Relaxed structures: Au3Cu

In Au3Cu, one Cu atom in 8 was replaced by Na, Nb or Ta. All runs used one cell of 32 atoms, in which the atoms and the lattice relaxed.

Au3Cu (Pm-3m), relaxed in HSE12:
{"group": "Pm-3m", "cell": {"a": 4.024}, "sites": [["Au", "3c", 0, 0.5, 0.5], ["Cu", "1a", 0, 0, 0]]}

Na substituting for Cu in Au3Cu (Pm-3m), 1 in 8, relaxed in r2SCAN:
{"group": "Pm-3m", "cell": {"a": 8.053}, "sites": [["Au", "12i", 0, 0.2537, 0.2537], ["Au", "12j", 0.2509, 0.2509, 0.5], ["Cu", "1b", 0.5, 0.5, 0.5], ["Cu", "3c", 0, 0.5, 0.5], ["Cu", "3d", 0, 0, 0.5], ["Na", "1a", 0, 0, 0]]}

Na substituting for Cu in Au3Cu (Pm-3m), 1 in 8, relaxed in PBEsol:
{"group": "Pm-3m", "cell": {"a": 7.98}, "sites": [["Au", "12i", 0, 0.2536, 0.2536], ["Au", "12j", 0.2509, 0.2509, 0.5], ["Cu", "1b", 0.5, 0.5, 0.5], ["Cu", "3c", 0, 0.5, 0.5], ["Cu", "3d", 0, 0, 0.5], ["Na", "1a", 0, 0, 0]]}

Na substituting for Cu in Au3Cu (Pm-3m), 1 in 8, relaxed in HSE12:
{"group": "Pm-3m", "cell": {"a": 8.077}, "sites": [["Au", "12i", 0, 0.2536, 0.2536], ["Au", "12j", 0.2508, 0.2508, 0.5], ["Cu", "1b", 0.5, 0.5, 0.5], ["Cu", "3c", 0, 0.5, 0.5], ["Cu", "3d", 0, 0, 0.5], ["Na", "1a", 0, 0, 0]]}

Na substituting for Cu in Au3Cu (Pm-3m), 1 in 8, relaxed in HSE06:
{"group": "Pm-3m", "cell": {"a": 8.077}, "sites": [["Au", "12i", 0, 0.2537, 0.2537], ["Au", "12j", 0.2508, 0.2508, 0.5], ["Cu", "1b", 0.5, 0.5, 0.5], ["Cu", "3c", 0, 0.5, 0.5], ["Cu", "3d", 0, 0, 0.5], ["Na", "1a", 0, 0, 0]]}

Nb substituting for Cu in Au3Cu (Pm-3m), 1 in 8, relaxed in r2SCAN:
{"group": "Pm-3m", "cell": {"a": 8.059}, "sites": [["Au", "12i", 0, 0.2514, 0.2514], ["Au", "12j", 0.2508, 0.2508, 0.5], ["Cu", "1b", 0.5, 0.5, 0.5], ["Cu", "3c", 0, 0.5, 0.5], ["Cu", "3d", 0, 0, 0.5], ["Nb", "1a", 0, 0, 0]]}

Nb substituting for Cu in Au3Cu (Pm-3m), 1 in 8, relaxed in PBEsol:
{"group": "Pm-3m", "cell": {"a": 7.986}, "sites": [["Au", "12i", 0, 0.2514, 0.2514], ["Au", "12j", 0.2508, 0.2508, 0.5], ["Cu", "1b", 0.5, 0.5, 0.5], ["Cu", "3c", 0, 0.5, 0.5], ["Cu", "3d", 0, 0, 0.5], ["Nb", "1a", 0, 0, 0]]}

Nb substituting for Cu in Au3Cu (Pm-3m), 1 in 8, relaxed in HSE12:
{"group": "Pm-3m", "cell": {"a": 8.079}, "sites": [["Au", "12i", 0, 0.2503, 0.2503], ["Au", "12j", 0.2506, 0.2506, 0.5], ["Cu", "1b", 0.5, 0.5, 0.5], ["Cu", "3c", 0, 0.5, 0.5], ["Cu", "3d", 0, 0, 0.5], ["Nb", "1a", 0, 0, 0]]}

Nb substituting for Cu in Au3Cu (Pm-3m), 1 in 8, relaxed in HSE06:
{"group": "Pm-3m", "cell": {"a": 8.079}, "sites": [["Au", "12i", 0, 0.2505, 0.2505], ["Au", "12j", 0.2506, 0.2506, 0.5], ["Cu", "1b", 0.5, 0.5, 0.5], ["Cu", "3c", 0, 0.5, 0.5], ["Cu", "3d", 0, 0, 0.5], ["Nb", "1a", 0, 0, 0]]}

Ta substituting for Cu in Au3Cu (Pm-3m), 1 in 8, relaxed in r2SCAN:
{"group": "Pm-3m", "cell": {"a": 8.056}, "sites": [["Au", "12i", 0, 0.2506, 0.2506], ["Au", "12j", 0.2507, 0.2507, 0.5], ["Cu", "1b", 0.5, 0.5, 0.5], ["Cu", "3c", 0, 0.5, 0.5], ["Cu", "3d", 0, 0, 0.5], ["Ta", "1a", 0, 0, 0]]}

Ta substituting for Cu in Au3Cu (Pm-3m), 1 in 8, relaxed in PBEsol:
{"group": "Pm-3m", "cell": {"a": 7.985}, "sites": [["Au", "12i", 0, 0.2508, 0.2508], ["Au", "12j", 0.2507, 0.2507, 0.5], ["Cu", "1b", 0.5, 0.5, 0.5], ["Cu", "3c", 0, 0.5, 0.5], ["Cu", "3d", 0, 0, 0.5], ["Ta", "1a", 0, 0, 0]]}

Ta substituting for Cu in Au3Cu (Pm-3m), 1 in 8, relaxed in HSE12:
{"group": "Pm-3m", "cell": {"a": 8.077}, "sites": [["Au", "12i", 0, 0.2498, 0.2498], ["Au", "12j", 0.2505, 0.2505, 0.5], ["Cu", "1b", 0.5, 0.5, 0.5], ["Cu", "3c", 0, 0.5, 0.5], ["Cu", "3d", 0, 0, 0.5], ["Ta", "1a", 0, 0, 0]]}

Ta substituting for Cu in Au3Cu (Pm-3m), 1 in 8, relaxed in HSE06:
{"group": "Pm-3m", "cell": {"a": 8.077}, "sites": [["Au", "12i", 0, 0.2499, 0.2499], ["Au", "12j", 0.2505, 0.2505, 0.5], ["Cu", "1b", 0.5, 0.5, 0.5], ["Cu", "3c", 0, 0.5, 0.5], ["Cu", "3d", 0, 0, 0.5], ["Ta", "1a", 0, 0, 0]]}
